Relaxed structures: Pb2CdSeTe2

Films of Pb2CdSeTe2 with (010) faces were cut to different thicknesses. Each has the bulk's composition, and bare surfaces. Indices refer to the conventional cell of the ordered crystal (Imm2). The in-plane lattice was held at the bulk's, and all atoms relaxed.

The (010) surface of Pb2CdSeTe2 (Imm2), 6.2 Å film, relaxed in r2SCAN:
12
Lattice="13.2467 0 0 0 4.412 0 0 0 16.1115" pbc="T T F"
Te 11.064 2.206 5.942
Pb 8.85 0 6.23
Te 6.151 2.206 6.427
Pb 0.28 0 6.748
Se 2.331 2.206 7.075
Cd 4.441 0 7.309
Cd 11.065 2.206 8.802
Se 8.954 0 9.037
Pb 6.903 2.206 9.363
Te 12.774 0 9.684
Pb 2.227 2.206 9.882
Te 4.44 0 10.169

The (010) surface of Pb2CdSeTe2 (Imm2), 6.2 Å film, relaxed in PBEsol:
12
Lattice="13.0529 0 0 0 4.361 0 0 0 16.1115" pbc="T T F"
Te 10.942 2.18 5.977
Pb 8.671 0 6.396
Te 6.139 2.18 6.476
Pb 0.201 0 6.681
Se 2.382 2.18 6.926
Cd 4.297 0 7.281
Cd 10.824 2.18 8.831
Se 8.908 0 9.186
Pb 6.727 2.18 9.43
Te 12.666 0 9.636
Pb 2.145 2.18 9.716
Te 4.415 0 10.134

The (010) surface of Pb2CdSeTe2 (Imm2), 9.3 Å film, relaxed in r2SCAN:
18
Lattice="13.2467 0 0 0 4.412 0 0 0 19.2229" pbc="T T F"
Te 6.295 2.206 6.269
Pb 0.35 0 6.539
Se 2.356 2.206 6.553
Cd 4.428 0 6.689
Pb 8.79 0 6.684
Te 11.017 2.206 6.701
Te 4.421 0 9.611
Se 8.886 0 9.611
Te 13.086 0 9.611
Pb 2.175 2.206 9.611
Pb 6.67 2.206 9.611
Cd 10.886 2.206 9.611
Cd 4.428 0 12.534
Pb 8.79 0 12.539
Te 11.017 2.206 12.522
Pb 0.35 0 12.684
Se 2.356 2.206 12.67
Te 6.295 2.206 12.954

The (010) surface of Pb2CdSeTe2 (Imm2), 9.3 Å film, relaxed in PBEsol:
18
Lattice="13.0529 0 0 0 4.361 0 0 0 19.2229" pbc="T T F"
Te 6.234 2.18 6.331
Pb 0.294 0 6.566
Se 2.371 2.18 6.572
Cd 4.282 0 6.721
Pb 8.612 0 6.702
Te 10.901 2.18 6.73
Te 4.39 0 9.611
Se 8.802 0 9.611
Te 12.89 0 9.611
Pb 2.153 2.18 9.611
Pb 6.603 2.18 9.611
Cd 10.724 2.18 9.611
Cd 4.282 0 12.502
Pb 8.612 0 12.521
Te 10.901 2.18 12.493
Pb 0.294 0 12.657
Se 2.371 2.18 12.651
Te 6.234 2.18 12.892

The (010) surface of Pb2CdSeTe2 (Imm2), 12.4 Å film, relaxed in r2SCAN:
24
Lattice="13.2467 0 0 0 4.412 0 0 0 22.3344" pbc="T T F"
Te 11.088 2.206 6.272
Pb 0.217 0 6.419
Te 6.267 2.206 6.411
Pb 8.797 0 6.465
Se 2.459 2.206 6.719
Cd 4.321 0 7.007
Cd 10.89 2.206 9.218
Se 9.002 0 9.292
Te 13.049 0 9.385
Pb 6.752 2.206 9.476
Pb 2.162 2.206 9.576
Te 4.478 0 9.989
Te 11.101 2.206 12.345
Pb 8.786 0 12.759
Pb 0.128 0 12.858
Te 6.425 2.206 12.949
Se 2.378 2.206 13.042
Cd 4.266 0 13.117
Cd 10.944 2.206 15.328
Se 9.083 0 15.616
Te 12.89 0 15.923
Pb 2.173 2.206 15.87
Pb 6.84 2.206 15.916
Te 4.465 0 16.063

The (010) surface of Pb2CdSeTe2 (Imm2), 12.4 Å film, relaxed in PBEsol:
24
Lattice="13.0529 0 0 0 4.361 0 0 0 22.3344" pbc="T T F"
Te 6.178 2.18 6.441
Te 10.924 2.18 6.383
Pb 0.229 0 6.51
Pb 8.641 0 6.579
Se 2.428 2.18 6.738
Cd 4.255 0 7.055
Cd 10.73 2.18 9.282
Se 8.864 0 9.408
Te 12.852 0 9.471
Pb 6.666 2.18 9.512
Pb 2.135 2.18 9.606
Te 4.416 0 10.005
Te 10.943 2.18 12.329
Pb 8.662 0 12.729
Pb 0.139 0 12.822
Se 2.337 2.18 12.927
Te 6.325 2.18 12.863
Cd 4.203 0 13.053
Cd 10.781 2.18 15.279
Se 8.955 0 15.597
Pb 2.115 2.18 15.756
Pb 6.755 2.18 15.824
Te 12.704 0 15.894
Te 4.397 0 15.952
